Relaxed structures: AgCuAl

Films of AgCuAl with (100) faces were cut to different thicknesses. Each has the bulk's composition, and bare surfaces. Indices refer to the conventional cell of the ordered crystal (Imm2). On the tetragonal axes of the simpler crystal in which Al and Cu aren't told apart, (100) is of the type {100}. The in-plane lattice was held at the bulk's, and all atoms relaxed.

AgCuAl (Imm2), relaxed in r2SCAN:
{"group": "Imm2", "cell": {"a": 3.033, "b": 3.216, "c": 8.806}, "sites": [["Ag", "2b", 0, 0.5, 0.9993], ["Al", "2b", 0, 0.5, 0.6797], ["Cu", "2b", 0, 0.5, 0.321]]}

The (100) surface of AgCuAl (Imm2), 4.5 Å film, relaxed in r2SCAN:
9
Lattice="8.8065 0 0 0 3.2163 0 0 0 16.022" pbc="T T F"
Ag 4.36 1.608 6.429
Al 1.624 1.608 6.519
Cu 7.221 1.608 6.735
Ag 0.077 0 8.011
Cu 2.926 0 8.011
Al 5.814 0 8.011
Cu 7.221 1.608 9.287
Al 1.624 1.608 9.503
Ag 4.36 1.608 9.593

The (100) surface of AgCuAl (Imm2), 4.5 Å film, relaxed in PBEsol:
9
Lattice="8.6625 0 0 0 3.2363 0 0 0 16.022" pbc="T T F"
Ag 4.29 1.618 6.446
Al 1.583 1.618 6.506
Cu 7.116 1.618 6.738
Ag 0.085 0 8.011
Cu 2.871 0 8.011
Al 5.717 0 8.011
Cu 7.116 1.618 9.284
Al 1.583 1.618 9.516
Ag 4.29 1.618 9.576

The (100) surface of AgCuAl (Imm2), 6.0 Å film, relaxed in r2SCAN:
12
Lattice="8.8065 0 0 0 3.2163 0 0 0 17.5329" pbc="T T F"
Ag 4.365 1.608 6.516
Al 1.694 1.608 6.59
Cu 7.13 1.608 6.691
Ag 0.036 0 7.812
Al 5.875 0 8.01
Cu 2.916 0 8.111
Cu 7.32 1.608 9.422
Al 1.471 1.608 9.523
Ag 4.439 1.608 9.721
Cu 2.727 0 10.842
Al 6.097 0 10.943
Ag 8.769 0 11.017

The (100) surface of AgCuAl (Imm2), 6.0 Å film, relaxed in PBEsol:
12
Lattice="8.6625 0 0 0 3.2363 0 0 0 17.5329" pbc="T T F"
Ag 4.291 1.618 6.52
Al 1.634 1.618 6.577
Cu 7.054 1.618 6.685
Ag 0.042 0 7.862
Al 5.781 0 7.982
Cu 2.855 0 8.101
Cu 7.186 1.618 9.431
Al 1.45 1.618 9.551
Ag 4.373 1.618 9.671
Cu 2.723 0 10.848
Al 5.965 0 10.956
Ag 8.622 0 11.013

The (100) surface of AgCuAl (Imm2), 7.6 Å film, relaxed in r2SCAN:
15
Lattice="8.8065 0 0 0 3.2163 0 0 0 19.0439" pbc="T T F"
Ag 4.399 1.608 6.453
Al 1.571 1.608 6.572
Cu 7.224 1.608 6.632
Ag 0.002 0 7.972
Cu 2.877 0 7.962
Al 5.94 0 7.956
Al 1.612 1.608 9.522
Ag 4.397 1.608 9.522
Cu 7.207 1.608 9.522
Ag 0.002 0 11.072
Cu 2.877 0 11.082
Al 5.94 0 11.088
Cu 7.224 1.608 12.412
Al 1.571 1.608 12.472
Ag 4.399 1.608 12.591

The (100) surface of AgCuAl (Imm2), 7.6 Å film, relaxed in PBEsol:
15
Lattice="8.6625 0 0 0 3.2363 0 0 0 19.0439" pbc="T T F"
Ag 4.323 1.618 6.463
Al 1.533 1.618 6.561
Cu 7.125 1.618 6.643
Ag 0.01 0 7.989
Cu 2.833 0 7.965
Al 5.828 0 7.951
Al 1.577 1.618 9.522
Ag 4.326 1.618 9.522
Cu 7.094 1.618 9.522
Ag 0.01 0 11.054
Cu 2.833 0 11.079
Al 5.828 0 11.093
Cu 7.125 1.618 12.401
Al 1.533 1.618 12.483
Ag 4.323 1.618 12.581

The (100) surface of AgCuAl (Imm2), 9.1 Å film, relaxed in r2SCAN:
18
Lattice="8.8065 0 0 0 3.2163 0 0 0 20.5549" pbc="T T F"
Ag 4.372 1.608 6.409
Al 1.622 1.608 6.539
Cu 7.188 1.608 6.676
Ag 0.042 0 7.907
Al 5.86 0 7.949
Cu 2.92 0 7.985
Cu 7.208 1.608 9.418
Al 1.628 1.608 9.501
Ag 4.387 1.608 9.603
Ag 8.79 0 10.952
Cu 2.805 0 11.137
Al 6.031 0 11.054
Al 1.457 1.608 12.606
Ag 4.445 1.608 12.648
Cu 7.323 1.608 12.57
Cu 2.785 0 13.879
Al 6.025 0 14.015
Ag 8.775 0 14.146

The (100) surface of AgCuAl (Imm2), 9.1 Å film, relaxed in PBEsol:
18
Lattice="8.6625 0 0 0 3.2363 0 0 0 20.5549" pbc="T T F"
Ag 4.295 1.618 6.43
Al 1.574 1.618 6.525
Cu 7.102 1.618 6.677
Ag 0.049 0 7.936
Al 5.765 0 7.939
Cu 2.862 0 7.99
Cu 7.104 1.618 9.419
Al 1.585 1.618 9.518
Ag 4.315 1.618 9.585
Al 5.916 0 11.037
Ag 8.646 0 10.97
Cu 2.773 0 11.136
Al 1.434 1.618 12.616
Ag 4.38 1.618 12.619
Cu 7.193 1.618 12.565
Cu 2.77 0 13.878
Al 5.905 0 14.03
Ag 8.626 0 14.125
